Nb2WO8 (Cm)

This crystal was built from V2WO8 (Cm) by replacing V by Nb.

r2SCAN: meta-GGA DFT (our DFT code), gave the structure
HSE06: hybrid DFT (our DFT code), at the r2SCAN geometry
PBEsol: plane-wave DFT (our DFT code), relaxed for itself

Computing times, on virtual CPUs of a shared AMD EPYC server
Method | k-points | One run
r2SCAN (our DFT code) | 7×6×7 | 2.2 min on 1 CPU
PBEsol (our DFT code) | 7×6×7 | 91 s on 1 CPU
LAK (VASP) | 7×6×7 | not given
HSE06 (our DFT code) | 4×3×4 | 96 s on 1 CPU
r2SCAN0 (our DFT code) | 4×3×4 | 2.2 min on 2 CPUs
One run is the wall time to compute the 11-atom cell from scratch, at fixed geometry with those k-points, plus any analysis of its bands, orbitals and charges, which differs between methods.

Spin-orbit coupling is left out of the properties listed below, though the crystal holds W.

The crystal is monoclinic (Cm). Its primitive cell in fractional coordinates:
a, b, c = 3.785, 3.964, 10.428 Å; α, β, γ = 90.42°, 100.46°, 90°
O 0.005 0.5862 0.0101
O 0.0984 0.0894 0.1969
O 0.1901 0.5832 0.3801
O 0.2815 0.0989 0.5631
O 0.3743 0.6104 0.7487
O 0.4802 0.0957 0.9604
O 0.69 0.0778 0.3801
O 0.8995 0.1009 0.799
Nb 0.0063 0.0355 0.0126
Nb 0.3736 0.1616 0.7472
W 0.1901 0.0228 0.3803

Nb has 6 O at 1.78 to 2.21 Å; W has 6 O at 1.74 to 2.22 Å.

Band gap (eV): r2SCAN gives 2.18, HSE06 gives 3.09, PBEsol gives 1.71
Formation energy (eV/atom): r2SCAN gives −2.672, PBEsol gives −2.521
Volume per atom (Å³): r2SCAN gives 13.99, PBEsol gives 13.89
Harmonic-mean electron mass (m_e): r2SCAN gives 0.885, PBEsol gives 0.751
Harmonic-mean hole mass (m_e): r2SCAN gives 2.04, PBEsol gives 2.12

In r2SCAN the gap is indirect; the valence edge is mainly O p; the conduction edge is mainly W d and Nb d. r2SCAN0 typically makes a semiconductor's gap 0.7 eV too wide. The hybrid r2SCAN0 in our DFT code disagrees on the band gap, giving 4.13 eV.

At 0 K, r2SCAN finds it unstable, with imaginary vibration at the zone centre (down to 157i cm⁻¹).